Computed properties of Cd2SbI (I-42d)

Cd2SbI was derived from Cd2AsI (I-42d) by replacing As by Sb.

Method
HSE06: hybrid DFT (our DFT code), gave the structure
r2SCAN: meta-GGA DFT (our DFT code), relaxed for itself
PET-MAD-S 1.6: machine-learned potential, relaxed for itself

Computing times, on virtual CPUs of a shared Intel Xeon server
Method | k-points | One run
HSE06 (our DFT code) | 3×3×3 | 2.8 min on 2 CPUs
r2SCAN (our DFT code) | 5×5×5 | 3.7 min on 1 CPU
r2SCAN+SOC (our DFT code) | 5×5×5 | 3.7 min on 6 CPUs
SCAN+rVV10 (VASP) | 5×5×5 | not given
DD-RSH-CAM (our DFT code) | 3×3×3 | 4.8 min on 2 CPUs
PET-MAD-S 1.6 | n/a | under 1 s on 1 CPU
One run is the wall time to compute the 8-atom cell from scratch, at fixed geometry with those k-points, plus any analysis of its bands, orbitals and charges, which differs between methods. One run of DD-RSH-CAM (our DFT code) leaves out the run for its permittivity. Semilocal runs correct the energies, forces and stresses of HSE06 (our DFT code) for a coarse k-mesh, and a single run's time leaves them out.

Spin-orbit coupling is left out of the properties listed below, though the crystal holds I and Sb. The formation energy's elemental references include the I2 molecule. The HSE06 k-mesh is coarse, which can put its gap about 0.05 eV off.

Structure
The crystal is tetragonal (I-42d). Its primitive cell in JSON:
{"lattice_angstrom": [[-3.3441, 3.3441, 6.8833], [3.3441, -3.3441, 6.8833], [3.3441, 3.3441, -6.8833]], "species": ["Sb", "Sb", "Cd", "Cd", "Cd", "Cd", "I", "I"], "fractional": [[0.75, 0.25, 0.5], [0.0, 0.0, 0.0], [0.6761, 0.625, 0.5511], [0.375, 0.9261, 0.0511], [0.0739, 0.125, 0.4489], [0.875, 0.3239, 0.9489], [0.25, 0.75, 0.5], [0.5, 0.5, 0.0]]}

Cd has 2 I at 3.13 and 2 Sb at 2.74 Å.

Properties
Property | HSE06 | r2SCAN | PET-MAD-S 1.6
Band gap (eV) | 1.40 | 1.10 | n/a
Formation energy (eV/atom) | −0.381 | −0.386 | −0.382
Volume per atom (Å³) | 38.49 | 38.07 | 37.92
Bulk modulus (GPa) | n/a | n/a | 26
Harmonic-mean electron mass (m_e) | n/a | 0.108 | n/a
Harmonic-mean hole mass (m_e) | n/a | 0.67 | n/a

PBEsol in our DFT code disagrees on the band gap, giving 0.61 eV. Local-orbital LDA in the program CP2K disagrees on the band gap, giving 0.64 eV.

Stability
At 0 K, HSE06 finds no imaginary vibration at the zone centre.